Relaxed structures: LiRh

One point defect at a time was put into LiRh: Li vacancy; Rh vacancy; Li interstitial. The perfect cell has 36 atoms. Its lattice was held, and the atoms relaxed.

LiRh (P-6m2), relaxed in PBEsol (VASP):
{"group": "P-6m2", "cell": {"a": 2.625, "c": 4.326}, "sites": [["Li", "1b", 0, 0, 0.5], ["Rh", "1c", "1/3", "2/3", 0]]}

A neutral Li vacancy in LiRh (P-6m2), 36-atom cell, relaxed in PBEsol (VASP):
{"group": "P-6m2", "cell": {"a": 7.875, "c": 8.653}, "sites": [["Li", "1b", 0, 0, 0.5], ["Li", "1c", "1/3", "2/3", 0], ["Li", "1d", "1/3", "2/3", 0.5], ["Li", "1e", "2/3", "1/3", 0], ["Li", "1f", "2/3", "1/3", 0.5], ["Li", "6l", 0.0008, 0.321, 0], ["Li", "6m", 0.333, 0.0015, 0.5], ["Rh", "6n", 0.2208, 0.1104, 0.2517], ["Rh", "6n", 0.2223, 0.4446, 0.2509], ["Rh", "6n", 0.5554, 0.1108, 0.2491]]}

A neutral Rh vacancy in LiRh (P-6m2), 36-atom cell, relaxed in PBEsol (VASP):
{"group": "P-6m2", "cell": {"a": 7.875, "c": 8.653}, "sites": [["Li", "6n", 0.1109, 0.5554, 0.2508], ["Li", "6n", 0.1114, 0.2227, 0.2442], ["Li", "6n", 0.4454, 0.2227, 0.2508], ["Rh", "1b", 0, 0, 0.5], ["Rh", "1c", "1/3", "2/3", 0], ["Rh", "1d", "1/3", "2/3", 0.5], ["Rh", "1e", "2/3", "1/3", 0], ["Rh", "1f", "2/3", "1/3", 0.5], ["Rh", "6l", 0.3367, 0.0002, 0], ["Rh", "6m", 0.0003, 0.333, 0.5]]}

A neutral Li interstitial in LiRh (P-6m2), 36-atom cell, relaxed in PBEsol (VASP):
{"group": "P3m1", "cell": {"a": 7.875, "c": 8.653}, "sites": [["Li", "1a", 0, 0, 0.2466], ["Li", "3d", 0.2208, 0.1104, 0.7466], ["Li", "3d", 0.2222, 0.4443, 0.2467], ["Li", "3d", 0.2224, 0.4448, 0.7466], ["Li", "3d", 0.2864, 0.1432, 0.2466], ["Li", "3d", 0.5537, 0.1073, 0.2467], ["Li", "3d", 0.5548, 0.1095, 0.7466], ["Rh", "3d", 0.1111, 0.5555, 0.9975], ["Rh", "3d", 0.1111, 0.5555, 0.4958], ["Rh", "3d", 0.1112, 0.2224, 0.4916], ["Rh", "3d", 0.1112, 0.2224, 0.0015], ["Rh", "3d", 0.4457, 0.2229, 0.5001], ["Rh", "3d", 0.4458, 0.2229, 0.9931]]}
